Relaxed structures: Fe5Ni3

Biaxial strain was applied to Fe5Ni3 in the (001) plane. Positive strain is tensile. Indices refer to the conventional cell of the ordered crystal (C222). On the cubic axes of the simpler crystal in which Fe and Ni aren't told apart, (001) is of the type {110}. The atoms and the rest of the lattice relaxed, so that the only stress is the imposed one.

Fe5Ni3 (C222), -1% biaxial strain in the (001) plane, spin-polarized, relaxed in PBEsol (VASP):
{"group": "C222", "cell": {"a": 4.879, "b": 7.104, "c": 4.98}, "sites": [["Fe", "2a", 0, 0, 0], ["Fe", "2c", 0, 0.5, 0.5], ["Fe", "2d", 0, 0, 0.5], ["Fe", "4k", 0.25, 0.25, 0.7591], ["Ni", "2b", 0, 0.5, 0], ["Ni", "4k", 0.25, 0.25, 0.2517]]}

Fe5Ni3 (C222), +1% biaxial strain in the (001) plane, spin-polarized, relaxed in PBEsol (VASP):
{"group": "C222", "cell": {"a": 4.978, "b": 7.247, "c": 4.907}, "sites": [["Fe", "2a", 0, 0, 0], ["Fe", "2c", 0, 0.5, 0.5], ["Fe", "2d", 0, 0, 0.5], ["Fe", "4k", 0.25, 0.25, 0.759], ["Ni", "2b", 0, 0.5, 0], ["Ni", "4k", 0.25, 0.25, 0.252]]}

Fe5Ni3 (C222), +2% biaxial strain in the (001) plane, spin-polarized, relaxed in PBEsol (VASP):
{"group": "C222", "cell": {"a": 5.027, "b": 7.319, "c": 4.874}, "sites": [["Fe", "2a", 0, 0, 0], ["Fe", "2c", 0, 0.5, 0.5], ["Fe", "2d", 0, 0, 0.5], ["Fe", "4k", 0.25, 0.25, 0.759], ["Ni", "2b", 0, 0.5, 0], ["Ni", "4k", 0.25, 0.25, 0.2523]]}

Fe5Ni3 (C222), +2% biaxial strain in the (001) plane, other dimensions held, spin-polarized, relaxed in PBEsol (VASP):
{"group": "C222", "cell": {"a": 5.027, "b": 7.319, "c": 4.942}, "sites": [["Fe", "2a", 0, 0, 0], ["Fe", "2c", 0, 0.5, 0.5], ["Fe", "2d", 0, 0, 0.5], ["Fe", "4k", 0.25, 0.25, 0.7595], ["Ni", "2b", 0, 0.5, 0], ["Ni", "4k", 0.25, 0.25, 0.2521]]}
